Monoclinic TiWRu2Si4 from first principles

TiWRu2Si4 was built from TiWNi2Si4 (Pm; itself made from TiSi by substitution) by replacing Ni by Ru.

How was it computed?
We optimised the atoms and lattice with plane-wave r2SCAN in VASP, keeping the symmetry. For comparison we relaxed it with PBEsol (VASP) and the machine-learned potential PET-OMat-S.

Computing times, on virtual CPUs of a shared Intel Xeon server
Method | k-points | One run
r2SCAN (VASP) | 8×11×5 | 2.9 min on 6 CPUs
PBEsol (VASP) | 8×11×5 | 2 min on 2 CPUs
mBEEF (VASP) | 8×11×5 | 9.1 min on 2 CPUs
PET-OMat-S | n/a | under 1 s on 1 CPU
One run is the wall time to compute the 8-atom cell from scratch, at fixed geometry with those k-points, plus any analysis of its bands, orbitals and charges, which differs between methods.

The cell's proportions changed by 36% as it relaxed. The density of states is a broadened average over interpolated bands, and can be 20% or more from the value at the Fermi level itself.

Where are the atoms?
The crystal is monoclinic (P2/m). Its primitive cell in POSCAR format:
TiWRu2Si4
1.0
5.262 0 0.0068
0 2.9202 0
0.007 0 7.2951
Si Ti Ru W
4 1 2 1
Direct
0.9407 0.5 0.5032
0.4086 0 0.4992
0.0914 0 0.0008
0.5593 0.5 0.9968
0.75 0 0.25
0.25 0.5 0.75
0.25 0.5 0.25
0.75 0 0.75

What does the calculation predict?
Property | r2SCAN | PBEsol | PET-OMat-S
Formation energy (eV/atom) | −0.420 | −0.509 | −0.411
Volume per atom (Å³) | 14.01 | 13.81 | 14.28
Bulk modulus (GPa) | n/a | n/a | 184
Density of states at E_F (states/eV per atom) | 0.50 | 0.52 | n/a

It has no band gap in r2SCAN, and the states at the Fermi level are mainly Ru d, Ti d and W d.

What is known of its stability?
At 0 K, PET-OMat-S finds it unstable, with imaginary vibration in a supercell of 64 atoms (down to 69i cm⁻¹).